Crystal record: Ca6SnSiO2 (Fm-3m)

This crystal was derived from Ca3SiO (Imma) by replacing 50% of the Si by Sn in an ordered pattern.

We optimised the atoms and lattice with plane-wave HSE06 in VASP, keeping the symmetry. We then ran revTPSS (VASP) on the result. For comparison we relaxed it with r2SCAN (VASP) and the machine-learned potential SevenNet-l3i5.

Computing times, on virtual CPUs of a shared Intel Xeon server
Method | k-points | One run
HSE06 (VASP) | 3×3×3 | 6.6 min on 16 CPUs
r2SCAN (VASP) | 5×5×5 | 5.1 min on 1 CPU
revTPSS (VASP) | 5×5×5 | 4.1 min on 1 CPU
MS1 (VASP) | 5×5×5 | 2.9 min on 2 CPUs
M06-SX (VASP) | 3×3×3 | 3.4 min on 12 CPUs
SevenNet-l3i5 | n/a | under 1 s on 1 CPU
One run is the wall time to compute the 10-atom cell from scratch, at fixed geometry with those k-points, plus any analysis of its bands, orbitals and charges, which differs between methods. Semilocal runs correct the energies, forces and stresses of HSE06 (VASP) for a coarse k-mesh, and a single run's time leaves them out.

The HSE06 k-mesh is coarse, which can put its gap about 0.05 eV off.

data_Ca6SnSiO2
_symmetry_space_group_name_H-M 'Fm-3m'
_symmetry_Int_Tables_number 225
_cell_length_a 9.545
_cell_length_b 9.545
_cell_length_c 9.545
_cell_angle_alpha 90
_cell_angle_beta 90
_cell_angle_gamma 90
loop_
_atom_site_label
_atom_site_fract_x
_atom_site_fract_y
_atom_site_fract_z
O1 0.25 0.25 0.25
Sn1 0 0 0.5
Si1 0 0 0
Ca1 0 0.25 0.25

Property | Method and value
Band gap (eV) | HSE06 gives 0.44, r2SCAN gives 0.17, revTPSS gives 0.00
Formation energy (eV/atom) | HSE06 gives −1.593, r2SCAN gives −1.724, SevenNet-l3i5 gives −1.546
Volume per atom (Å³) | HSE06 gives 21.74, r2SCAN gives 21.69, SevenNet-l3i5 gives 21.92
Bulk modulus (GPa) | SevenNet-l3i5 gives 62
Shear modulus (GPa) | SevenNet-l3i5 gives 35
Debye temperature from elasticity (K) | SevenNet-l3i5 gives 395

In HSE06 the valence edge is mainly Sn p and Si p; the conduction edge is mainly Ca d. PBEsol in the program VASP disagrees on the shear modulus, giving 52 GPa.

At 0 K, PBEsol in the program VASP finds no imaginary vibration at the zone centre. Its HSE06 energy of mixing from Ca3SiO and Ca3SnO in the Imma structure is +7 meV/atom.